Computed properties of Sr2HfPbO6 (Pmm2)

This crystal was modelled from Sr2HfTiO6 (Pmm2; itself made from BaTiO3 by substitution) by replacing Ti by Pb.

Method
Quantum ESPRESSO relaxed the cell in PBEsol, with GBRV 1.5 ultrasoft PBEsol pseudopotentials, cutoffs of 45 Ry for the orbitals and 360 Ry for the density, and Gaussian smearing of 0.02 eV. That geometry also served for r2SCAN (VASP). A copy was also relaxed with the machine-learned potential MACE-MPA-0.

Computing times, on virtual CPUs of a shared server
Method | k-points | One run
PBEsol (Quantum ESPRESSO) | 7×4×7 | 3.2 min on 8 CPUs
r2SCAN (VASP) | 7×4×7 | not given
MACE-MPA-0 | n/a | under 1 s on 1 CPU
One run is the wall time to compute the 10-atom cell from scratch, at fixed geometry with those k-points, plus any analysis of its bands, orbitals and charges, which differs between methods.

A machine-learned potential finds that this structure, once disturbed, distorts and gains at least 77 meV per atom. Spin-orbit coupling is left out of the properties listed below, though the crystal holds Pb. In PBEsol, the valence edge lies off the points of symmetry and was only roughly located, which at times puts the hole mass 10% or more off.

Structure
The crystal is orthorhombic (Pmm2). Its primitive cell in extended XYZ format, in Å:
10
Lattice="4.1414 0 0 0 8.3048 0 0 0 4.22" pbc="T T T"
O 2.071 0 4.021
O 0 2.023 4.036
O 0 0 1.815
O 2.071 4.152 4.206
O 0 6.281 4.036
O 0 4.152 1.819
Pb 0 4.152 3.881
Sr 2.071 2.037 1.533
Sr 2.071 6.268 1.533
Hf 0 0 3.843

Properties
Property | Method and value
Band gap (eV) | PBEsol gives 0.98, r2SCAN gives 1.39
Formation energy (eV/atom) | PBEsol gives −2.572, MACE-MPA-0 gives −2.643
Volume per atom (Å³) | PBEsol gives 14.51, MACE-MPA-0 gives 15.08
Harmonic-mean electron mass (m_e) | PBEsol gives 0.267
Harmonic-mean hole mass (m_e) | PBEsol gives 1.38

In PBEsol the gap is indirect; the valence edge is mainly O p; the conduction edge is mainly Pb s and O p.

Stability
At 0 K, MACE-MPA-0 finds it unstable, with imaginary vibration at the zone centre (down to 46i cm⁻¹).